Trigonal Pb2Ge2STe3 from first principles

Pb2Ge2STe3 was modelled from Sn2Ge2STe3 (R3m; itself made from GeTe by substitution) by replacing Sn by Pb.

How was it computed?
The geometry is from r2SCAN (our DFT code, 500 eV cutoff) under symmetry constraints. Single-point runs followed with the hybrid HSE06 (our DFT code).

Computing times, on virtual CPUs of a shared AMD EPYC server
Method | k-points | One run
r2SCAN (our DFT code) | 9×9×9 | 3.4 min on 1 CPU
r2SCAN (our DFT code, second run) | 9×9×9 | 65 s on 2 CPUs
TASK (VASP) | 9×9×9 | not given
HSE06 (our DFT code) | 5×5×5 | 56 s on 4 CPUs
LC-ωPBE (our DFT code) | 4×4×4 | 2 min on 2 CPUs
LC-ωPBE (VASP) | 5×5×5 | not given
One run is the wall time to compute the 8-atom cell from scratch, at fixed geometry with those k-points, plus any analysis of its bands, orbitals and charges, which differs between methods. Semilocal runs correct the energies, forces and stresses of LC-ωPBE (our DFT code) for a coarse k-mesh, and a single run's time leaves them out.

Spin-orbit coupling is left out of the properties listed below, though the crystal holds Pb and Te. The formation energy's elemental references include the S8 molecule.

Where are the atoms?
{"space_group": "R3m (No. 160, hexagonal axes)", "abc_angstrom": [4.29, 4.29, 44.697], "angles": [90, 90, 120], "sites": [["S", "3a", 0, 0, 0.3727], ["Ge", "3a", 0, 0, 0.998], ["Ge", "3a", 0, 0, 0.2523], ["Pb", "3a", 0, 0, 0.4976], ["Pb", "3a", 0, 0, 0.7362], ["Te", "3a", 0, 0, 0.6321], ["Te", "3a", 0, 0, 0.8867], ["Te", "3a", 0, 0, 0.1244]]}

What is known of its stability?
The polar vibrations of monochalcogenides of Ge, Sn or Pb are sensitive to the pseudopotential, the basis and, with a narrow gap or none, the k-mesh. Under one functional, two programs can differ on them by tens of cm⁻¹, and even on whether the cell is stable, so a difference between methods needn't come from the functional. At 0 K, r2SCAN finds no imaginary vibration at the zone centre, though the machine-learned potential SevenNet-0 finds it unstable, with imaginary vibration at the zone centre (down to 43i cm⁻¹).

What does the calculation predict?
Method | Band gap (eV) | Formation energy (eV/atom) | Volume per atom (Å³) | Harmonic-mean electron mass (m_e)
r2SCAN | 0.90 | −0.268 | 29.68 | 0.225
HSE06 | 1.03 | n/a | n/a | n/a

LC-ωPBE typically makes a semiconductor's gap 4.5 eV too wide. The hybrid LC-ωPBE in the program VASP disagrees on the band gap, giving 5.33 eV. LC-ωPBE typically makes a semiconductor's gap 4.5 eV too wide. The hybrid LC-ωPBE in our DFT code disagrees on the band gap, giving 4.22 eV.